Relaxed structures: KNaSe

The amount of Cd in KNaSe was varied, by putting it in place of one Na atom in cells of 24 and 12 atoms. In each cell the atoms and the lattice relaxed.

Cd substituting for Na in KNaSe (Pnma), 12.5% Cd, relaxed in PBE (GPAW):
24
Lattice="-8.1572 4.8244 0.0096 8.1572 4.8244 -0.0096 0.0104 4.8244 -8.8842" pbc="T T T"
Na 5.285 8.443 -8.26
Na -2.906 8.443 -8.242
Se -5.864 8.443 -7.896
Se 2.277 8.443 -7.946
K -0.118 6.041 -7.274
K -0.118 10.845 -7.274
K 3.912 6.084 -6.051
K -4.246 5.977 -6.042
Se -1.784 8.443 -5.403
Se 6.376 8.443 -5.426
Na 1.184 3.618 -5.101
Cd 1.19 8.443 -5.06
Na -1.166 6.032 -3.809
Na -1.166 10.854 -3.809
Se -6.359 6.024 -3.453
Se 1.798 6.037 -3.462
K 4.217 8.443 -2.864
K -3.917 8.443 -2.808
K 0.101 3.618 -1.609
K 0.136 8.443 -1.596
Se -2.27 6.026 -0.976
Se 5.887 6.035 -0.985
Na -5.239 6.019 -0.629
Na 2.918 6.042 -0.639

Cd substituting for Na in KNaSe (Pnma), 25% Cd, relaxed in PBE (GPAW):
12
Lattice="0 -4.9668 0 -8.1375 0 0.0064 0.0072 0 -8.7433" pbc="T T T"
Na -2.883 -1.242 -8.097
Se -5.866 -1.242 -7.81
K -0.081 -3.725 -7.107
K -4.233 -3.725 -5.982
Se -1.738 -1.242 -5.312
Cd -6.892 -1.242 -4.914
Na -1.173 -3.725 -3.741
Se -6.376 -3.725 -3.508
K -3.929 -1.242 -2.791
K -8.073 -1.242 -1.571
Se -2.288 -3.725 -0.931
Na -5.251 -3.725 -0.658
